Computed properties of Pb5Sn3SeTe7 (R3m)

The starting structure is that of PbTe (Fm-3m), with 3/8 of the Pb replaced by Sn and 1/8 of the Te replaced by Se in one ordered arrangement.

We optimised the atoms and lattice with plane-wave r2SCAN in our DFT code, keeping the symmetry. For comparison we relaxed it with PBEsol (our DFT code) and the machine-learned potential PET-MAD-S 1.6.

Computing times, on virtual CPUs of a shared AMD EPYC server
Method | k-points | One run
r2SCAN (our DFT code) | 7×7×7 | 3.6 min on 6 CPUs
r2SCAN (VASP) | 7×7×7 | not given
PBEsol (our DFT code) | 7×7×7 | 3.6 min on 2 CPUs
SCAN+rVV10 (VASP) | 7×7×7 | not given
TPSS (VASP) | 7×7×7 | not given
HSE06 (VASP) | 3×3×3 | not given
PET-MAD-S 1.6 | n/a | under 1 s on 1 CPU
One run is the wall time to compute the 16-atom cell from scratch, at fixed geometry with those k-points, plus any analysis of its bands, orbitals and charges, which differs between methods. Semilocal runs correct the energies, forces and stresses of HSE06 (VASP) for a coarse k-mesh, and a single run's time leaves them out.

Trigonal, R3m (No. 160, hexagonal axes), with a = 4.543 Å, c = 89.152 Å
Se 3a (0, 0, 0.5019)
Sn 3a (0, 0, 0.5601), 3a (0, 0, 0.1857), 3a (0, 0, 0.6873)
Te 3a (0, 0, 0.0008), 3a (0, 0, 0.6243), 3a (0, 0, 0.2477), 3a (0, 0, 0.8735), 3a (0, 0, 0.1278), 3a (0, 0, 0.7513), 3a (0, 0, 0.3748)
Pb 3a (0, 0, 0.3120), 3a (0, 0, 0.9355), 3a (0, 0, 0.8156), 3a (0, 0, 0.4391), 3a (0, 0, 0.0626)

Method | Formation energy (eV/atom)
r2SCAN | −0.431
PBEsol | −0.359
PET-MAD-S 1.6 | −0.449

The polar vibrations of monochalcogenides of Ge, Sn or Pb are sensitive to the pseudopotential, the basis and, with a narrow gap or none, the k-mesh. Under one functional, two programs can differ on them by tens of cm⁻¹, and even on whether the cell is stable, so a difference between methods needn't come from the functional. At 0 K, PBEsol finds no imaginary vibration at the zone centre, though PET-MAD-S 1.6 finds a vibration that is very soft or unstable.